Relaxed structures: ZrTi3Si3Ge

One point defect at a time was put into ZrTi3Si3Ge: Si vacancy (site 2 of 3); Ti-on-Zr antisite. The perfect cell has 32 atoms. Its lattice was held, and the atoms relaxed.

ZrTi3Si3Ge (Pm), relaxed in PBE (VASP):
{"group": "Pm", "cell": {"a": 5.129, "b": 3.716, "c": 6.717, "beta": 90.63}, "sites": [["Ge", "1b", 0.0462, 0.5, 0.2831], ["Si", "1a", 0.359, 0, 0.1998], ["Si", "1a", 0.5578, 0, 0.7114], ["Si", "1b", 0.8368, 0.5, 0.8039], ["Ti", "1a", 0.8265, 0, 0.0674], ["Ti", "1b", 0.3282, 0.5, 0.9251], ["Ti", "1b", 0.568, 0.5, 0.4304], ["Zr", "1a", 0.0714, 0, 0.5788]]}

A neutral Si vacancy (site 2 of 3) in ZrTi3Si3Ge (Pm), 32-atom cell, relaxed in PBE (VASP):
31
Lattice="-5.0912 0 -6.6887 5.1657 0 -6.7455 5.1285 -7.4325 -0.0284" pbc="T T T"
Si 1.919 -3.719 -12.112
Ge 0.31 -1.851 -11.514
Ti 2.973 -5.594 -10.551
Ti 2.983 -1.925 -10.601
Zr 5.551 -3.705 -9.562
Zr 0.422 -3.727 -9.534
Zr 0.527 0 -9.498
Si 2.918 -3.721 -8.661
Si -2.218 0 -8.643
Si 4.338 -5.583 -8.062
Si 4.221 -1.787 -8.101
Si -0.791 -1.849 -8.034
Ti 1.708 -5.587 -7.223
Ti 6.845 -5.526 -7.237
Ti 1.717 -1.907 -7.208
Ti -3.42 -1.845 -7.194
Ti -0.842 -3.736 -6.27
Ti 4.286 -3.696 -6.299
Ti -0.849 0 -6.254
Ti 4.281 0 -6.268
Si 1.882 -3.714 -5.394
Si 1.883 0 -5.435
Si -3.228 0 -5.302
Ge 5.408 -5.568 -4.853
Ge 0.272 -5.581 -4.797
Ge 0.279 -1.864 -4.825
Ti 2.946 -5.507 -3.884
Ti 2.936 -1.839 -3.834
Zr 0.342 0 -2.838
Si 2.881 -3.711 -1.944
Si 4.184 -5.646 -1.384

A neutral Ti-on-Zr antisite in ZrTi3Si3Ge (Pm), 32-atom cell, relaxed in PBE (VASP):
32
Lattice="-5.0912 0 -6.6887 5.1657 0 -6.7455 5.1285 -7.4325 -0.0284" pbc="T T T"
Si 1.904 -3.707 -12.105
Ge 0.302 -1.821 -11.484
Ti 2.973 -5.578 -10.565
Ti 2.965 -1.86 -10.554
Zr 5.555 -3.709 -9.574
Zr 0.426 -3.724 -9.546
Ti 0.409 0 -9.533
Si 2.919 -3.729 -8.667
Si -2.193 0 -8.666
Si 2.846 0 -8.701
Si 4.365 -5.601 -8.088
Si -0.764 -1.832 -8.059
Si 4.324 -1.848 -8.062
Ti 6.848 -5.577 -7.265
Ti 1.729 -5.59 -7.227
Ti 1.72 -1.855 -7.237
Ti -3.4 -1.842 -7.199
Ti -0.846 -3.724 -6.261
Ti 4.283 -3.709 -6.289
Ti -0.857 0 -6.261
Ti 4.264 0 -6.288
Si 1.867 -3.725 -5.388
Si 1.864 0 -5.391
Si -3.261 0 -5.336
Ge 0.265 -5.612 -4.766
Ge 5.39 -5.572 -4.846
Ge 0.261 -1.861 -4.818
Ti 2.928 -5.572 -3.837
Ti 2.936 -1.855 -3.848
Zr 0.379 0 -2.832
Si 2.882 -3.704 -1.95
Si 4.287 -5.584 -1.345
